Relaxed structures: CoFe

Biaxial strain was applied to CoFe in the (10-10) plane. Positive strain is tensile. The atoms and the rest of the lattice relaxed, so that the only stress is the imposed one.

CoFe (P-3m1), spin-polarized, relaxed in PBEsol (GPAW) (doubtful):
{"group": "P-3m1", "cell": {"a": 2.452, "c": 7.86}, "sites": [["Co", "2d", "1/3", "2/3", 0.3723], ["Fe", "2d", "1/3", "2/3", 0.8787]]}

CoFe (P-3m1), -0.5% biaxial strain in the (10-10) plane, spin-polarized, relaxed in PBEsol (GPAW) (doubtful):
{"group": "C2/m", "cell": {"a": 4.259, "b": 2.439, "c": 7.82, "beta": 90.01}, "sites": [["Co", "4i", 0.1659, 0.5, 0.3722], ["Fe", "4i", 0.1662, 0.5, 0.8788]]}

CoFe (P-3m1), -1% biaxial strain in the (10-10) plane, spin-polarized, relaxed in PBEsol (GPAW) (doubtful):
{"group": "C2/m", "cell": {"a": 4.272, "b": 2.427, "c": 7.78, "beta": 90.02}, "sites": [["Co", "4i", 0.165, 0.5, 0.3722], ["Fe", "4i", 0.1656, 0.5, 0.8788]]}

CoFe (P-3m1), -1.5% biaxial strain in the (10-10) plane, spin-polarized, relaxed in PBEsol (GPAW) (doubtful):
{"group": "C2/m", "cell": {"a": 4.285, "b": 2.414, "c": 7.741, "beta": 90.02}, "sites": [["Co", "4i", 0.1643, 0.5, 0.3723], ["Fe", "4i", 0.1651, 0.5, 0.8788]]}

CoFe (P-3m1), -1.5% biaxial strain in the (10-10) plane, other dimensions held, spin-polarized, relaxed in PBEsol (GPAW) (doubtful):
{"group": "C2/m", "cell": {"a": 4.246, "b": 2.414, "c": 7.741, "beta": 90.0}, "sites": [["Co", "4i", 0.1651, 0.5, 0.6277], ["Fe", "4i", 0.1657, 0.5, 0.1212]]}
